Relaxed structures: CuVO3

In CuVO3, one V atom in 8 was replaced by Fe, Ir or Pb. All runs used one cell of 40 atoms, in which the atoms and the lattice relaxed.

Fe substituting for V in CuVO3 (R-3), 1 in 8, spin-polarized, relaxed in r2SCAN:
{"group": "R3", "cell": {"a": 9.897, "c": 13.962}, "sites": [["Cu", "3a", 0, 0, 0.1391], ["Cu", "3a", 0, 0, 0.8533], ["Cu", "9b", 0.0015, 0.5047, 0.1461], ["Cu", "9b", 0.1632, 0.3337, 0.1925], ["Fe", "3a", 0, 0, 0.6419], ["O", "9b", 0.0005, 0.6806, 0.9229], ["O", "9b", 0.0053, 0.8179, 0.076], ["O", "9b", 0.0069, 0.8426, 0.7442], ["O", "9b", 0.015, 0.3472, 0.7437], ["O", "9b", 0.0333, 0.1905, 0.5847], ["O", "9b", 0.1562, 0.4895, 0.5922], ["O", "9b", 0.163, 0.0143, 0.2573], ["O", "9b", 0.1715, 0.1483, 0.4105], ["V", "3a", 0, 0, 0.3553], ["V", "9b", 0.0015, 0.5011, 0.6446], ["V", "9b", 0.0042, 0.5022, 0.3554]]}

Fe substituting for V in CuVO3 (R-3), 1 in 8, spin-polarized, relaxed in PBEsol:
{"group": "R3", "cell": {"a": 9.796, "c": 13.929}, "sites": [["Cu", "3a", 0, 0, 0.1392], ["Cu", "3a", 0, 0, 0.8587], ["Cu", "9b", 0.0051, 0.5027, 0.1441], ["Cu", "9b", 0.1662, 0.3375, 0.1933], ["Fe", "3a", 0, 0, 0.6543], ["O", "9b", 0.0037, 0.8183, 0.0752], ["O", "9b", 0.0039, 0.3202, 0.0772], ["O", "9b", 0.0075, 0.8481, 0.7426], ["O", "9b", 0.0162, 0.6702, 0.5888], ["O", "9b", 0.021, 0.1722, 0.5901], ["O", "9b", 0.1533, 0.4818, 0.5898], ["O", "9b", 0.1621, 0.0131, 0.2558], ["O", "9b", 0.1716, 0.1525, 0.409], ["V", "3a", 0, 0, 0.353], ["V", "9b", 0.0004, 0.5011, 0.6451], ["V", "9b", 0.0042, 0.5006, 0.3538]]}

Fe substituting for V in CuVO3 (R-3), 1 in 8, spin-polarized, relaxed in r2SCAN+rVV10:
{"group": "R3", "cell": {"a": 9.874, "c": 13.877}, "sites": [["Cu", "3a", 0, 0, 0.1395], ["Cu", "3a", 0, 0, 0.853], ["Cu", "9b", 0.0013, 0.5042, 0.1458], ["Cu", "9b", 0.1638, 0.3337, 0.1924], ["Fe", "3a", 0, 0, 0.6413], ["O", "9b", 0.0057, 0.8183, 0.0767], ["O", "9b", 0.0068, 0.8428, 0.7444], ["O", "9b", 0.014, 0.6668, 0.5895], ["O", "9b", 0.0146, 0.3473, 0.7439], ["O", "9b", 0.0324, 0.1902, 0.5845], ["O", "9b", 0.1568, 0.4895, 0.592], ["O", "9b", 0.1627, 0.014, 0.2569], ["O", "9b", 0.1718, 0.1489, 0.4108], ["V", "3a", 0, 0, 0.3551], ["V", "9b", 0.0014, 0.5007, 0.6449], ["V", "9b", 0.0038, 0.5023, 0.3553]]}

Ir substituting for V in CuVO3 (R-3), 1 in 8, relaxed in r2SCAN:
{"group": "R3", "cell": {"a": 9.876, "c": 14.107}, "sites": [["Cu", "3a", 0, 0, 0.1359], ["Cu", "3a", 0, 0, 0.8661], ["Cu", "9b", 0.005, 0.5017, 0.8569], ["Cu", "9b", 0.0093, 0.5059, 0.1445], ["Ir", "3a", 0, 0, 0.6575], ["O", "9b", 0.0008, 0.3181, 0.0771], ["O", "9b", 0.0021, 0.8157, 0.0741], ["O", "9b", 0.0031, 0.8381, 0.7463], ["O", "9b", 0.0149, 0.6703, 0.5897], ["O", "9b", 0.0213, 0.1839, 0.586], ["O", "9b", 0.1526, 0.4852, 0.5925], ["O", "9b", 0.163, 0.0167, 0.2563], ["O", "9b", 0.1715, 0.1494, 0.4081], ["V", "3a", 0, 0, 0.3531], ["V", "9b", 0.0001, 0.5036, 0.6441], ["V", "9b", 0.0064, 0.4999, 0.3536]]}

Ir substituting for V in CuVO3 (R-3), 1 in 8, relaxed in PBEsol:
{"group": "R3", "cell": {"a": 9.813, "c": 14.082}, "sites": [["Cu", "3a", 0, 0, 0.1358], ["Cu", "3a", 0, 0, 0.8672], ["Cu", "9b", 0.0066, 0.5038, 0.8555], ["Cu", "9b", 0.0105, 0.5055, 0.1451], ["Ir", "3a", 0, 0, 0.6587], ["O", "9b", 0.0018, 0.8384, 0.7484], ["O", "9b", 0.0019, 0.816, 0.0744], ["O", "9b", 0.0021, 0.3196, 0.0767], ["O", "9b", 0.0148, 0.6725, 0.5904], ["O", "9b", 0.0178, 0.1813, 0.5854], ["O", "9b", 0.1533, 0.4845, 0.5922], ["O", "9b", 0.1628, 0.0163, 0.2555], ["O", "9b", 0.1717, 0.151, 0.4077], ["V", "3a", 0, 0, 0.3518], ["V", "9b", 0.0005, 0.5035, 0.6448], ["V", "9b", 0.0089, 0.5016, 0.3528]]}

Ir substituting for V in CuVO3 (R-3), 1 in 8, relaxed in r2SCAN+rVV10:
{"group": "R3", "cell": {"a": 9.851, "c": 14.022}, "sites": [["Cu", "3a", 0, 0, 0.1365], ["Cu", "3a", 0, 0, 0.8658], ["Cu", "9b", 0.0051, 0.5024, 0.8567], ["Cu", "9b", 0.0093, 0.5054, 0.1445], ["Ir", "3a", 0, 0, 0.6575], ["O", "9b", 0.0015, 0.3184, 0.0771], ["O", "9b", 0.0024, 0.8163, 0.0747], ["O", "9b", 0.003, 0.838, 0.7469], ["O", "9b", 0.0152, 0.6709, 0.5898], ["O", "9b", 0.0203, 0.1835, 0.5855], ["O", "9b", 0.153, 0.4849, 0.5919], ["O", "9b", 0.1627, 0.0164, 0.2559], ["O", "9b", 0.1716, 0.1499, 0.4084], ["V", "3a", 0, 0, 0.3532], ["V", "9b", 0.0003, 0.503, 0.6443], ["V", "9b", 0.0065, 0.5005, 0.3534]]}

Pb substituting for V in CuVO3 (R-3), 1 in 8, spin-polarized, relaxed in r2SCAN:
{"group": "R3", "cell": {"a": 10.039, "c": 14.016}, "sites": [["Cu", "3a", 0, 0, 0.1389], ["Cu", "3a", 0, 0, 0.8585], ["Cu", "9b", 0.0094, 0.5048, 0.8584], ["Cu", "9b", 0.163, 0.8239, 0.4744], ["O", "9b", 0.0012, 0.3169, 0.0779], ["O", "9b", 0.002, 0.6824, 0.9252], ["O", "9b", 0.0048, 0.1762, 0.9293], ["O", "9b", 0.0071, 0.8202, 0.0793], ["O", "9b", 0.0172, 0.8428, 0.7429], ["O", "9b", 0.0345, 0.2127, 0.5794], ["O", "9b", 0.1627, 0.0173, 0.2587], ["O", "9b", 0.1699, 0.1477, 0.4112], ["Pb", "3a", 0, 0, 0.6303], ["V", "3a", 0, 0, 0.3562], ["V", "9b", 0.1658, 0.8306, 0.9794], ["V", "9b", 0.1679, 0.3427, 0.6894]]}

Pb substituting for V in CuVO3 (R-3), 1 in 8, spin-polarized, relaxed in PBEsol:
{"group": "R3", "cell": {"a": 10.001, "c": 13.946}, "sites": [["Cu", "3a", 0, 0, 0.14], ["Cu", "3a", 0, 0, 0.8578], ["Cu", "9b", 0.0094, 0.5055, 0.8591], ["Cu", "9b", 0.1633, 0.8235, 0.4734], ["O", "9b", 0.0015, 0.6814, 0.9257], ["O", "9b", 0.0023, 0.3178, 0.0778], ["O", "9b", 0.0045, 0.1752, 0.9289], ["O", "9b", 0.0071, 0.8216, 0.0798], ["O", "9b", 0.018, 0.8426, 0.7433], ["O", "9b", 0.0346, 0.215, 0.5783], ["O", "9b", 0.1618, 0.0162, 0.2586], ["O", "9b", 0.1705, 0.1489, 0.4116], ["Pb", "3a", 0, 0, 0.6285], ["V", "3a", 0, 0, 0.356], ["V", "9b", 0.1665, 0.831, 0.9803], ["V", "9b", 0.1685, 0.3435, 0.6891]]}

Pb substituting for V in CuVO3 (R-3), 1 in 8, spin-polarized, relaxed in r2SCAN+rVV10:
{"group": "R3", "cell": {"a": 10.013, "c": 13.915}, "sites": [["Cu", "3a", 0, 0, 0.1394], ["Cu", "3a", 0, 0, 0.8572], ["Cu", "9b", 0.0093, 0.5055, 0.8586], ["Cu", "9b", 0.1641, 0.8244, 0.4739], ["O", "9b", 0.0011, 0.6823, 0.9251], ["O", "9b", 0.0019, 0.3173, 0.078], ["O", "9b", 0.0042, 0.1755, 0.9287], ["O", "9b", 0.0075, 0.8207, 0.08], ["O", "9b", 0.0171, 0.8435, 0.7432], ["O", "9b", 0.0335, 0.2127, 0.5792], ["O", "9b", 0.1624, 0.0171, 0.2584], ["O", "9b", 0.1701, 0.1484, 0.4119], ["Pb", "3a", 0, 0, 0.6292], ["V", "3a", 0, 0, 0.3564], ["V", "9b", 0.1661, 0.8312, 0.9797], ["V", "9b", 0.1683, 0.3429, 0.6892]]}
